Relaxed structures: PbSnCTe

A uniaxial stress strained PbSnCTe along [11-20]. Positive strain is tensile. Indices refer to the conventional cell of the ordered crystal (R3m). The atoms and the rest of the lattice relaxed, so that the only stress is the imposed one.

PbSnCTe (R3m), unstable to distortion according to a learned potential, relaxed in rev-vdW-DF2 (VASP):
{"group": "R3m", "cell": {"a": 3.519, "c": 28.103}, "sites": [["C", "3a", 0, 0, 0.1292], ["Pb", "3a", 0, 0, 0.0436], ["Sn", "3a", 0, 0, 0.487], ["Te", "3a", 0, 0, 0.5902]]}

PbSnCTe (R3m), +1% uniaxial strain along [11-20], relaxed in rev-vdW-DF2 (VASP):
{"group": "Cm", "cell": {"a": 6.052, "b": 3.554, "c": 9.571, "beta": 101.81}, "sites": [["C", "2a", 0.1285, 0, 0.3878], ["Pb", "2a", 0.0448, 0, 0.1308], ["Sn", "2a", 0.4875, 0, 0.4608], ["Te", "2a", 0.0893, 0.5, 0.7706]]}

PbSnCTe (R3m), +2% uniaxial strain along [11-20], relaxed in rev-vdW-DF2 (VASP):
{"group": "Cm", "cell": {"a": 6.014, "b": 3.589, "c": 9.553, "beta": 101.34}, "sites": [["C", "2a", 0.1278, 0, 0.388], ["Pb", "2a", 0.0466, 0, 0.1308], ["Sn", "2a", 0.4879, 0, 0.4606], ["Te", "2a", 0.0877, 0.5, 0.7706]]}

PbSnCTe (R3m), +3% uniaxial strain along [11-20], relaxed in rev-vdW-DF2 (VASP):
{"group": "Cm", "cell": {"a": 5.961, "b": 3.624, "c": 9.523, "beta": 100.6}, "sites": [["C", "2a", 0.1273, 0, 0.388], ["Pb", "2a", 0.0502, 0, 0.1307], ["Sn", "2a", 0.4885, 0, 0.4606], ["Te", "2a", 0.084, 0.5, 0.7708]]}

PbSnCTe (R3m), +3% uniaxial strain along [11-20], other dimensions held, relaxed in rev-vdW-DF2 (VASP):
{"group": "Cm", "cell": {"a": 6.094, "b": 3.624, "c": 9.588, "beta": 102.23}, "sites": [["C", "2a", 0.1276, 0, 0.3888], ["Pb", "2a", 0.0419, 0, 0.1312], ["Sn", "2a", 0.488, 0, 0.4599], ["Te", "2a", 0.0925, 0.5, 0.7701]]}
